Relaxed structures: MnCoAs

Films of MnCoAs with (100) faces were cut to different thicknesses. Each has the bulk's composition, and bare surfaces. Indices refer to the conventional cell of the ordered crystal (P4/nmm). The in-plane lattice was held at the bulk's, and all atoms relaxed.

The (100) surface of MnCoAs (P4/nmm), 3.6 Å film, spin-polarized, relaxed in PBEsol (Quantum ESPRESSO):
6
Lattice="5.8987 0 0 0 3.5832 0 0 0 14.7918" pbc="T T F"
As 1.469 0 6.21
Co 5.814 1.792 6.641
Mn 3.863 0 6.916
Mn 2.036 1.792 7.875
Co 0.085 0 8.151
As 4.43 1.792 8.582

The (100) surface of MnCoAs (P4/nmm), 9.0 Å film, spin-polarized, relaxed in PBEsol (Quantum ESPRESSO):
15
Lattice="5.8987 0 0 0 3.5832 0 0 0 20.1673" pbc="T T F"
As 1.432 0 6.349
Co 5.879 1.792 6.586
Mn 3.879 0 6.708
Mn 1.983 1.792 8.215
Co 0.049 0 8.297
As 4.412 1.792 8.361
As 1.553 0 10.084
Mn 3.929 0 10.084
Co 0.065 1.792 10.084
As 4.412 1.792 11.807
Co 0.049 0 11.87
Mn 1.983 1.792 11.952
Mn 3.879 0 13.46
Co 5.879 1.792 13.581
As 1.432 0 13.819
